Hf3ZrRe8 (P3m1)

This crystal was modelled from HfRe2 (P63/mmc) by replacing 25% of the Hf by Zr in an ordered pattern.

r2SCAN: meta-GGA DFT (VASP), gave the structure
PBEsol: plane-wave DFT (GPAW), relaxed for itself
PET-MAD-S 1.6: machine-learned potential, relaxed for itself
AM05: plane-wave DFT (VASP), at the r2SCAN geometry

Computing times, on virtual CPUs of a shared Intel Xeon server
Method | k-points | One run
r2SCAN (VASP) | 7×7×4 | not given
PBEsol (GPAW) | 7×7×4 | 2.6 min on 8 CPUs
AM05 (VASP) | 7×7×4 | not given
PET-MAD-S 1.6 | n/a | under 1 s on 1 CPU
One run is the wall time to compute the 12-atom cell from scratch, at fixed geometry with those k-points, plus any analysis of its bands, orbitals and charges, which differs between methods.

The density of states is a broadened average over interpolated bands, and can be 20% or more from the value at the Fermi level itself.

Trigonal, P3m1 (No. 156), with a = 5.250 Å, c = 8.604 Å
Zr 1b (1/3, 2/3, 0.062)
Hf 1c (2/3, 1/3, 0.562), 1c (2/3, 1/3, 0.938), 1b (1/3, 2/3, 0.439)
Re 1a (0, 0, 0.000), 1a (0, 0, 0.500), 3d (0.3443, 0.1722, 0.251), 3d (0.1720, 0.3440, 0.749)

Formation energy (eV/atom): r2SCAN gives −0.453, PBEsol gives −0.367, PET-MAD-S 1.6 gives −0.437
Volume per atom (Å³): r2SCAN gives 17.12, PBEsol gives 16.91, PET-MAD-S 1.6 gives 17.11
Bulk modulus (GPa): PET-MAD-S 1.6 gives 170
Density of states within 0.4 eV of E_F (states/eV per atom): r2SCAN gives 0.80, PBEsol gives 0.88, AM05 gives 0.88

It has no band gap in r2SCAN, and the states at the Fermi level are mainly Re d.

At 0 K, PET-MAD-S 1.6 finds no imaginary vibration in a supercell of 48 atoms.